Relaxed structures: BaSnS2

In BaSnS2, a fraction x of the Sn atoms was replaced by Pb. Every composition used one cell of 16 atoms with 4 of these sites, and the atoms and the lattice relaxed.

BaSnS2 (P21/c), relaxed in LDA (SIESTA):
{"group": "P2_1/c", "cell": {"a": 6.037, "b": 11.826, "c": 6.149, "beta": 97.7}, "sites": [["Ba", "4e", 0.0767, 0.6154, 0.2713], ["S", "4e", 0.1307, 0.6273, 0.7784], ["S", "4e", 0.4119, 0.1514, 0.106], ["Sn", "4e", 0.4436, 0.1312, 0.6804]]}

Ba4Sn3PbS8 (P1), relaxed in PBE (VASP):
16
Lattice="6.2126 0.0374 0.1435 0.075 12.5843 0.02 -0.56 0.0066 6.2921" pbc="T T T"
S 2.824 2.054 1.077
Sn 2.948 4.643 1.522
Ba 5.887 1.6 1.628
S 5.545 4.764 1.642
Ba 0.142 7.822 1.641
S 0.429 11.001 1.65
Sn 3.022 10.919 1.796
S 3.196 8.353 2.354
S 2.581 4.396 4.123
Pb 2.657 1.702 4.626
S 5.42 1.568 4.769
Ba 5.651 4.749 4.813
S 0.193 7.834 4.804
Ba -0.266 10.963 4.764
Sn 2.777 8.024 4.954
S 2.817 10.635 5.483

Ba4Sn3PbS8 (P1), relaxed in LDA (SIESTA):
16
Lattice="6.049 0.0135 -0.0446 0.0289 11.9345 -0.0011 -0.7323 -0.0006 6.109" pbc="T T T"
S 2.42 1.9 0.752
Sn 2.654 4.455 1.169
Ba 5.399 1.376 1.29
S 5.2 4.448 1.363
S 0.48 10.393 1.632
Ba 0.333 7.3 1.688
Sn 3.021 10.458 1.834
S 3.323 7.919 2.386
S 2.209 4.278 3.762
Pb 2.225 1.553 4.109
S 4.921 1.453 4.332
Ba 5.22 4.492 4.467
Ba -0.344 10.377 4.617
S 0.239 7.394 4.772
Sn 2.773 7.577 4.972
S 2.694 10.208 5.362

Ba2SnPbS4 (P21), relaxed in PBE (VASP):
{"group": "P2_1", "cell": {"a": 6.246, "b": 12.656, "c": 6.319, "beta": 92.18}, "sites": [["Ba", "2a", 0.0107, 0.8711, 0.5049], ["Ba", "2a", 0.0267, 0.6224, 0.0089], ["Pb", "2a", 0.4978, 0.6352, 0.5099], ["S", "2a", 0.0537, 0.6212, 0.508], ["S", "2a", 0.0747, 0.8734, 0.0058], ["S", "2a", 0.4765, 0.1603, 0.9287], ["S", "2a", 0.4881, 0.3512, 0.4115], ["Sn", "2a", 0.4928, 0.8653, 0.0056]]}

Ba2SnPbS4 (P21), relaxed in LDA (SIESTA):
{"group": "P2_1", "cell": {"a": 6.052, "b": 12.011, "c": 6.147, "beta": 96.99}, "sites": [["Ba", "2a", 0.0121, 0.8645, 0.5], ["Ba", "2a", 0.0865, 0.6112, 0.0361], ["Pb", "2a", 0.4557, 0.131, 0.4264], ["S", "2a", 0.0953, 0.8693, 0.0126], ["S", "2a", 0.096, 0.6152, 0.5379], ["S", "2a", 0.4116, 0.1673, 0.8756], ["S", "2a", 0.4709, 0.3632, 0.3789], ["Sn", "2a", 0.4808, 0.3783, 0.956]]}

Ba4SnPb3S8 (P1), relaxed in PBE (VASP):
16
Lattice="6.2708 0.0095 0.2994 0.0187 12.704 0.025 -0.4073 0.0116 6.3042" pbc="T T T"
S 3.034 1.944 1.41
Ba -0.01 7.934 1.636
S 0.174 11.123 1.641
Pb 2.966 10.997 1.722
Sn 3.143 4.587 1.792
Ba 6.128 1.607 1.857
S 5.755 4.761 1.856
S 3.088 8.28 2.077
S 2.837 4.474 4.431
S -0.009 7.925 4.79
Ba -0.252 11.097 4.79
Pb 2.935 1.738 4.919
Pb 2.774 8.112 4.861
S 5.711 1.59 5.008
Ba 5.932 4.763 5.019
S 2.852 10.869 5.219

Ba4SnPb3S8 (P1), relaxed in LDA (SIESTA):
16
Lattice="6.1094 0.0443 0.2273 0.0882 12.2529 0.0649 -0.4614 0.029 6.1289" pbc="T T T"
S 2.854 1.879 1.325
Sn 2.948 4.548 1.626
Ba 0.142 7.619 1.641
S 0.242 10.714 1.643
Ba 5.887 1.571 1.735
S 5.542 4.638 1.736
Pb 3.033 10.691 1.766
S 3.166 7.957 2.038
S 2.661 4.437 4.259
Pb 2.711 1.648 4.662
S 0.044 7.642 4.714
Ba -0.192 10.706 4.696
S 5.494 1.569 4.792
Ba 5.693 4.641 4.832
Pb 2.821 7.772 4.832
S 2.845 10.579 5.074

BaPbS2 (P21/c), relaxed in PBE (VASP):
{"group": "P2_1/c", "cell": {"a": 6.294, "b": 12.699, "c": 6.316, "beta": 90.3}, "sites": [["Ba", "4e", 0.0046, 0.6257, 0.253], ["Pb", "4e", 0.4817, 0.6371, 0.738], ["S", "4e", 0.0402, 0.6247, 0.7514], ["S", "4e", 0.4984, 0.1452, 0.2087]]}

BaPbS2 (P21/c), relaxed in LDA (SIESTA):
{"group": "P2_1/c", "cell": {"a": 6.136, "b": 12.271, "c": 6.128, "beta": 90.45}, "sites": [["Ba", "4e", 0.0068, 0.625, 0.2504], ["Pb", "4e", 0.4922, 0.6314, 0.7437], ["S", "4e", 0.0367, 0.625, 0.75], ["S", "4e", 0.4943, 0.1367, 0.2273]]}
